Crystal record: CsLiTa2O6 (Amm2)

This crystal was modelled from KLiTa2O6 (Amm2; itself made from KNbO3 by substitution) by replacing K by Rb, then replacing Rb by Cs.

PBE: plane-wave DFT (VASP), gave the structure
HSE06@PBE: hybrid DFT (GPAW), at the PBE geometry
MACE-MPA-0: machine-learned potential, relaxed for itself

Computing times, on virtual CPUs of a shared server
Method | k-points | One run
PBE (VASP) | 3×7×7 | not given
TPSS (Quantum ESPRESSO) | 3×7×7 | 5.4 min on 8 CPUs
HSE06@PBE (GPAW) | 2×4×4 | not given
MACE-MPA-0 | n/a | under 1 s on 1 CPU
One run is the wall time to compute the 10-atom cell from scratch, at fixed geometry with those k-points, plus any analysis of its bands, orbitals and charges, which differs between methods.

A machine-learned potential finds that this structure, once disturbed, distorts and gains at least 80 meV per atom.

The crystal is orthorhombic (Amm2). Its primitive cell in POSCAR format:
CsLiTa2O6
1.0
7.9827 0 0
0 2.8914 2.9631
0 -2.8914 2.9631
Li O Cs Ta
1 6 1 2
Direct
0 0.3894 0.3894
0.7693 0.5491 0.0474
0.7693 0.0474 0.5491
0 0.0643 0.0643
0.2307 0.5491 0.0474
0.2307 0.0474 0.5491
0.5 0.0348 0.0348
0.5 0.5261 0.5261
0.7584 0.0042 0.0042
0.2416 0.0042 0.0042

Ta has 6 O at 1.89 to 2.27 Å.

Property | Method and value
Band gap (eV) | PBE gives 2.75, HSE06@PBE gives 4.50
Formation energy (eV/atom) | PBE gives −2.517, MACE-MPA-0 gives −2.665
Volume per atom (Å³) | PBE gives 13.68, MACE-MPA-0 gives 13.71
Harmonic-mean electron mass (m_e) | PBE gives 0.608
Harmonic-mean hole mass (m_e) | PBE gives 1.69
Mean electronic permittivity | PBE gives 4.83
Highest TO phonon at Γ (cm⁻¹) | PBE gives 824, MACE-MPA-0 gives 836

In PBE the gap is indirect; the valence edge is mainly O p; the conduction edge is mainly Ta d.

At 0 K, PBE finds it unstable, with imaginary vibration at the zone centre (down to 181i cm⁻¹).